Relaxed structures: Cd3MgS4

Superlattices of Cd3MgS4 and Cd3MgSe4 were built with (0001) interfaces. Each has n planes of S and then n of Se, and n was varied. Indices refer to the conventional cell of the ordered crystal (R3m). On the cubic axes of the simpler crystal in which Mg and Cd aren't told apart, (0001) is of the type {111}. Each stands free: its atoms and lattice relaxed, so the two kinds of layer share one in-plane lattice. The two pure crystals are given unstrained, in the same structure.

Cd3MgS4 (R3m), relaxed in HSE06 (VASP):
{"group": "R3m", "cell": {"a": 4.126, "c": 40.391}, "sites": [["Cd", "3a", 0, 0, 0.5014], ["Cd", "3a", 0, 0, 0.7499], ["Cd", "3a", 0, 0, 0.9982], ["Mg", "3a", 0, 0, 0.2504], ["S", "3a", 0, 0, 0.1899], ["S", "3a", 0, 0, 0.4384], ["S", "3a", 0, 0, 0.6868], ["S", "3a", 0, 0, 0.935]]}

Cd3MgSe2S2 (R3m), 2 + 2 superlattice, relaxed in HSE06 (VASP):
{"group": "R3m", "cell": {"a": 4.22, "c": 41.267}, "sites": [["Cd", "3a", 0, 0, 0.0018], ["Cd", "3a", 0, 0, 0.2468], ["Cd", "3a", 0, 0, 0.4986], ["Mg", "3a", 0, 0, 0.7529], ["S", "3a", 0, 0, 0.5604], ["S", "3a", 0, 0, 0.8121], ["Se", "3a", 0, 0, 0.0661], ["Se", "3a", 0, 0, 0.3112]]}

Cd3MgSe2S2 (R3m), 2 + 2 superlattice, relaxed in PBEsol (VASP):
{"group": "R3m", "cell": {"a": 4.19, "c": 40.923}, "sites": [["Cd", "3a", 0, 0, 0.0016], ["Cd", "3a", 0, 0, 0.2466], ["Cd", "3a", 0, 0, 0.4988], ["Mg", "3a", 0, 0, 0.753], ["S", "3a", 0, 0, 0.5606], ["S", "3a", 0, 0, 0.8126], ["Se", "3a", 0, 0, 0.0658], ["Se", "3a", 0, 0, 0.311]]}

Cd3MgSe2S2 (R3m), 2 + 2 superlattice, relaxed in r2SCAN (VASP):
{"group": "R3m", "cell": {"a": 4.216, "c": 41.207}, "sites": [["Cd", "3a", 0, 0, 0.5014], ["Cd", "3a", 0, 0, 0.7532], ["Cd", "3a", 0, 0, 0.9981], ["Mg", "3a", 0, 0, 0.2472], ["S", "3a", 0, 0, 0.1879], ["S", "3a", 0, 0, 0.4396], ["Se", "3a", 0, 0, 0.6888], ["Se", "3a", 0, 0, 0.9337]]}

Cd3MgSe2S2 (R3m), 4 + 4 superlattice, relaxed in HSE06 (VASP):
{"group": "R3m", "cell": {"a": 4.217, "c": 82.662}, "sites": [["Cd", "3a", 0, 0, 0.1252], ["Cd", "3a", 0, 0, 0.2509], ["Cd", "3a", 0, 0, 0.5026], ["Cd", "3a", 0, 0, 0.6249], ["Cd", "3a", 0, 0, 0.7479], ["Cd", "3a", 0, 0, 0.9991], ["Mg", "3a", 0, 0, 0.3715], ["Mg", "3a", 0, 0, 0.8781], ["S", "3a", 0, 0, 0.03], ["S", "3a", 0, 0, 0.2818], ["S", "3a", 0, 0, 0.6558], ["S", "3a", 0, 0, 0.9077], ["Se", "3a", 0, 0, 0.1573], ["Se", "3a", 0, 0, 0.4026], ["Se", "3a", 0, 0, 0.5347], ["Se", "3a", 0, 0, 0.7799]]}

Cd3MgSe2S2 (R3m), 4 + 4 superlattice, relaxed in PBEsol (VASP):
{"group": "R3m", "cell": {"a": 4.186, "c": 81.962}, "sites": [["Cd", "3a", 0, 0, 0.1252], ["Cd", "3a", 0, 0, 0.2511], ["Cd", "3a", 0, 0, 0.5025], ["Cd", "3a", 0, 0, 0.6249], ["Cd", "3a", 0, 0, 0.7479], ["Cd", "3a", 0, 0, 0.9989], ["Mg", "3a", 0, 0, 0.3713], ["Mg", "3a", 0, 0, 0.8782], ["S", "3a", 0, 0, 0.0299], ["S", "3a", 0, 0, 0.2819], ["S", "3a", 0, 0, 0.6558], ["S", "3a", 0, 0, 0.908], ["Se", "3a", 0, 0, 0.1572], ["Se", "3a", 0, 0, 0.4026], ["Se", "3a", 0, 0, 0.5346], ["Se", "3a", 0, 0, 0.7799]]}

Cd3MgSe2S2 (R3m), 4 + 4 superlattice, relaxed in r2SCAN (VASP):
{"group": "R3m", "cell": {"a": 4.211, "c": 82.592}, "sites": [["Cd", "3a", 0, 0, 0.1252], ["Cd", "3a", 0, 0, 0.2509], ["Cd", "3a", 0, 0, 0.5027], ["Cd", "3a", 0, 0, 0.6249], ["Cd", "3a", 0, 0, 0.7479], ["Cd", "3a", 0, 0, 0.9991], ["Mg", "3a", 0, 0, 0.3714], ["Mg", "3a", 0, 0, 0.8781], ["S", "3a", 0, 0, 0.03], ["S", "3a", 0, 0, 0.2818], ["S", "3a", 0, 0, 0.6558], ["S", "3a", 0, 0, 0.9077], ["Se", "3a", 0, 0, 0.1573], ["Se", "3a", 0, 0, 0.4025], ["Se", "3a", 0, 0, 0.5348], ["Se", "3a", 0, 0, 0.7799]]}

Cd3MgSe4 (R3m), relaxed in HSE06 (VASP):
{"group": "R3m", "cell": {"a": 4.313, "c": 42.199}, "sites": [["Cd", "3a", 0, 0, 0.0016], ["Cd", "3a", 0, 0, 0.2501], ["Cd", "3a", 0, 0, 0.4988], ["Mg", "3a", 0, 0, 0.7495], ["Se", "3a", 0, 0, 0.0647], ["Se", "3a", 0, 0, 0.3131], ["Se", "3a", 0, 0, 0.5618], ["Se", "3a", 0, 0, 0.8104]]}

Cd3MgSe4 (R3m), relaxed in PBEsol (VASP):
{"group": "R3m", "cell": {"a": 4.284, "c": 41.845}, "sites": [["Cd", "3a", 0, 0, 0.0013], ["Cd", "3a", 0, 0, 0.25], ["Cd", "3a", 0, 0, 0.499], ["Mg", "3a", 0, 0, 0.7494], ["Se", "3a", 0, 0, 0.0644], ["Se", "3a", 0, 0, 0.313], ["Se", "3a", 0, 0, 0.562], ["Se", "3a", 0, 0, 0.8108]]}
